Computed properties of Ti5C2N3 (R-3m)

The starting structure is that of TiN (Fm-3m), with 2/5 of the N replaced by C in one ordered arrangement.

Structure relaxed by PBEsol in the program Quantum ESPRESSO. Relaxed separately: the machine-learned potential MACE-MPA-0.

Computing times, on virtual CPUs of a shared server
Method | k-points | One run
PBEsol (Quantum ESPRESSO) | 11×11×11 | 2.1 min on 8 CPUs
MACE-MPA-0 | n/a | under 1 s on 1 CPU
One run is the wall time to compute the 10-atom cell from scratch, at fixed geometry with those k-points, plus any analysis of its bands, orbitals and charges, which differs between methods.

The density of states is a broadened average over interpolated bands, and can be 20% or more from the value at the Fermi level itself. The formation energy's elemental references include diamond-cubic C.

Formation energy (eV/atom): PBEsol gives −1.563, MACE-MPA-0 gives −1.437
Volume per atom (Å³): PBEsol gives 9.53, MACE-MPA-0 gives 9.83
Bulk modulus (GPa): MACE-MPA-0 gives 270
Density of states at E_F (states/eV per atom): PBEsol gives 0.29

It has no band gap in PBEsol, and the states at the Fermi level are mainly Ti d.

A sample of this composition has been made, with a cell that fits Fm-3m (Mathe et al., 2014).

At 0 K, MACE-MPA-0 finds no imaginary vibration in a supercell of 40 atoms.

{"space_group": "R-3m (No. 166, hexagonal axes)", "abc_angstrom": [2.998, 2.998, 36.742], "angles": [90, 90, 120], "sites": [["C", "6c", 0, 0, 0.299], ["N", "6c", 0, 0, 0.1012], ["N", "3b", 0, 0, 0.5], ["Ti", "6c", 0, 0, 0.1991], ["Ti", "6c", 0, 0, 0.4], ["Ti", "3a", 0, 0, 0]]}